Relaxed structures: CoNiGe2

The amount of Fe in strained CoNiGe2 was varied, by putting it in place of one Co atom in cells of 32 and 16 atoms. In each cell the atoms and the lattice normal to the strained plane relaxed.

CoNiGe2 (Pmc21), under +2% of biaxial strain in the (100) plane (on the ordered crystal's own axes), relaxed in PBE:
{"group": "Pmc2_1", "cell": {"a": 3.316, "b": 6.062, "c": 5.405}, "sites": [["Co", "2b", 0.5, 0.4473, 0.4961], ["Ge", "2a", 0, 0.334, 0.1949], ["Ge", "2b", 0.5, 0.1793, 0.8079], ["Ni", "2a", 0, 0.0564, 0.5011]]}

Fe substituting for Co in CoNiGe2 (Pmc21), under +2% of biaxial strain in the (100) plane (on the ordered crystal's own axes), 12.5% Fe, spin-polarized, relaxed in PBE:
32
Lattice="6.0624 5.4045 0 -6.0624 5.4045 0 0 5.4045 6.6292" pbc="T T T"
Ge 4.055 3.773 0.021
Ni -0.346 5.412 0.008
Ge -4.049 6.43 0
Ge 1.085 4.373 1.657
Co -2.716 5.356 1.657
Co 3.343 5.413 1.657
Ge -1.102 7.069 1.657
Ge 4.979 7.076 1.657
Fe -3.375 8.075 1.657
Co 2.725 8.087 1.657
Ge 1.087 9.759 1.657
Ni -0.346 5.412 3.306
Ge -4.049 6.43 3.314
Ge 2.028 6.474 3.324
Ni -5.724 8.107 3.316
Ni 0.347 8.117 3.317
Ge -2.008 9.178 3.294
Ge 4.032 9.153 3.335
Ni -0.331 10.821 3.317
Co -3.35 8.085 4.918
Ge -1.085 7.068 4.966
Co 2.713 8.085 5.026
Ge -4.976 9.769 4.957
Ge 1.087 9.769 4.987
Co -2.709 10.788 4.963
Co 3.354 10.788 4.981
Ge -1.085 12.473 4.978
Ni 0.339 8.107 6.628
Ge -2.031 9.153 6.609
Ni 5.731 10.821 6.627
Ge 2.028 11.879 6.62
Ni 0.347 13.522 6.627

Fe substituting for Co in CoNiGe2 (Pmc21), under +2% of biaxial strain in the (100) plane (on the ordered crystal's own axes), 25% Fe, spin-polarized, relaxed in PBE:
16
Lattice="0 -5.4045 -3.3082 0 -5.4045 3.3082 -6.0624 0 3.3082" pbc="T T T"
Co -2.712 -5.412 -1.654
Ge -1.074 -3.745 -1.654
Ge -2.008 -7.042 -0.008
Ni -0.336 -5.389 0.017
Ge -4.05 -4.367 -0.005
Co -3.337 -8.127 1.654
Ge -4.98 -6.445 1.654
Co -2.713 -5.439 1.654
Ge -1.108 -3.727 1.654
Fe -3.375 -2.734 1.654
Ni -5.718 -8.102 3.299
Ge -2.008 -7.042 3.316
Ni -0.336 -5.389 3.291
Ge -4.05 -4.367 3.313
Ni -5.718 -2.698 3.317
Ge -4.975 -6.446 4.962
